Relaxed structures: UAgGa

In UAgGa, every Ga atom was replaced by Al, Si or Sn. Each began in the structure of UAgGa, and the atoms and the lattice relaxed within its symmetry.

UAgGa (P63/mmc), spin-polarized, relaxed in SCAN+rVV10 (VASP):
{"group": "P6_3/mmc", "cell": {"a": 4.822, "c": 5.64}, "sites": [["Ag", "2d", "1/3", "2/3", 0.75], ["Ga", "2c", "1/3", "2/3", 0.25], ["U", "2a", 0, 0, 0]]}

UAgAl (P63/mmc), spin-polarized, relaxed in r2SCAN (VASP):
{"group": "P6_3/mmc", "cell": {"a": 4.911, "c": 5.741}, "sites": [["Ag", "2d", "1/3", "2/3", 0.75], ["Al", "2c", "1/3", "2/3", 0.25], ["U", "2a", 0, 0, 0]]}

UAgAl (P63/mmc), spin-polarized, relaxed in SCAN+rVV10 (VASP):
{"group": "P6_3/mmc", "cell": {"a": 4.862, "c": 5.572}, "sites": [["Ag", "2d", "1/3", "2/3", 0.75], ["Al", "2c", "1/3", "2/3", 0.25], ["U", "2a", 0, 0, 0]]}

UAgSi (P63/mmc), spin-polarized, relaxed in r2SCAN (VASP) (doubtful):
{"group": "P6_3/mmc", "cell": {"a": 4.781, "c": 5.783}, "sites": [["Ag", "2d", "1/3", "2/3", 0.75], ["Si", "2c", "1/3", "2/3", 0.25], ["U", "2a", 0, 0, 0]]}

UAgSi (P63/mmc), spin-polarized, relaxed in SCAN+rVV10 (VASP):
{"group": "P6_3/mmc", "cell": {"a": 4.748, "c": 5.603}, "sites": [["Ag", "2d", "1/3", "2/3", 0.75], ["Si", "2c", "1/3", "2/3", 0.25], ["U", "2a", 0, 0, 0]]}

UAgSn (P63/mmc), spin-polarized, relaxed in r2SCAN (VASP):
{"group": "P6_3/mmc", "cell": {"a": 5.104, "c": 5.936}, "sites": [["Ag", "2d", "1/3", "2/3", 0.75], ["Sn", "2c", "1/3", "2/3", 0.25], ["U", "2a", 0, 0, 0]]}

UAgSn (P63/mmc), spin-polarized, relaxed in SCAN+rVV10 (VASP):
{"group": "P6_3/mmc", "cell": {"a": 5.059, "c": 5.802}, "sites": [["Ag", "2d", "1/3", "2/3", 0.75], ["Sn", "2c", "1/3", "2/3", 0.25], ["U", "2a", 0, 0, 0]]}
